Relaxed structures: Ga2AsCl

Films of Ga2AsCl with (100) faces were cut to different thicknesses. Each has the bulk's composition, and bare surfaces. Indices refer to the conventional cell of the ordered crystal (Pmn21). The in-plane lattice was held at the bulk's, and all atoms relaxed.

Ga2AsCl (Pmn21), relaxed in PBEsol (GPAW):
{"group": "Pmn2_1", "cell": {"a": 3.965, "b": 8.435, "c": 5.018}, "sites": [["As", "2a", 0, 0.1599, 0.1335], ["Cl", "2a", 0, 0.4826, 0.6226], ["Ga", "2a", 0, 0.6974, 0.3154], ["Ga", "2a", 0, 0.8943, 0.9285]]}

The (100) surface of Ga2AsCl (Pmn21), 4.0 Å film, relaxed in PBEsol (GPAW):
8
Lattice="8.4358 0 0 0 5.016 0 0 0 15.0111" pbc="T T F"
As 1.181 0.62 6.132
Cl 4.362 2.973 6.227
Ga 7.533 4.835 7.142
Ga 5.858 1.604 7.499
Ga 2.578 4.112 7.512
Ga 0.903 2.327 7.869
Cl 4.073 0.465 8.784
As 7.255 3.128 8.879

The (100) surface of Ga2AsCl (Pmn21), 6.0 Å film, relaxed in PBEsol (GPAW):
12
Lattice="8.4358 0 0 0 5.016 0 0 0 17.0222" pbc="T T F"
Cl 4.547 2.903 5.55
As 1.424 0.521 6.459
Ga 5.787 1.652 6.85
Ga 7.576 4.989 6.777
Cl 4.247 0.831 8.511
Ga 0.878 1.859 8.511
As 7.088 3.151 8.511
Ga 1.783 4.127 8.511
Ga 5.787 1.652 10.173
Ga 7.576 4.989 10.245
As 1.424 0.521 10.563
Cl 4.547 2.903 11.472

The (100) surface of Ga2AsCl (Pmn21), 8.0 Å film, relaxed in PBEsol (GPAW):
16
Lattice="8.4358 0 0 0 5.016 0 0 0 19.0333" pbc="T T F"
Cl 4.283 2.967 6.054
As 1.311 0.732 6.159
Ga 7.619 0.016 6.973
Ga 5.768 1.635 7.267
Ga 2.455 4 7.48
Ga 1.1 2.072 8.321
Cl 4.164 0.437 8.513
As 7.262 3.189 8.584
As 1.173 0.681 10.449
Cl 4.272 2.945 10.52
Ga 7.336 4.58 10.712
Ga 5.981 1.492 11.553
Ga 2.668 4.143 11.766
Ga 0.817 2.524 12.06
As 7.125 3.24 12.875
Cl 4.153 0.459 12.979
